Relaxed structures: PbSiN2

In PbSiN2, every Pb atom was replaced by Ca, Ge, Sr or Ba. Each began in the structure of PbSiN2, and the atoms and the lattice relaxed within its symmetry.

BaSiN2 (P-6m2), held on the lattice of PbSiN2, relaxed in rev-vdW-DF2 (VASP):
{"group": "P-6m2", "cell": {"a": 3.549, "c": 6.003}, "sites": [["Ba", "1a", 0, 0, 0], ["N", "1d", "1/3", "2/3", 0.5], ["N", "1e", "2/3", "1/3", 0], ["Si", "1b", 0, 0, 0.5]]}
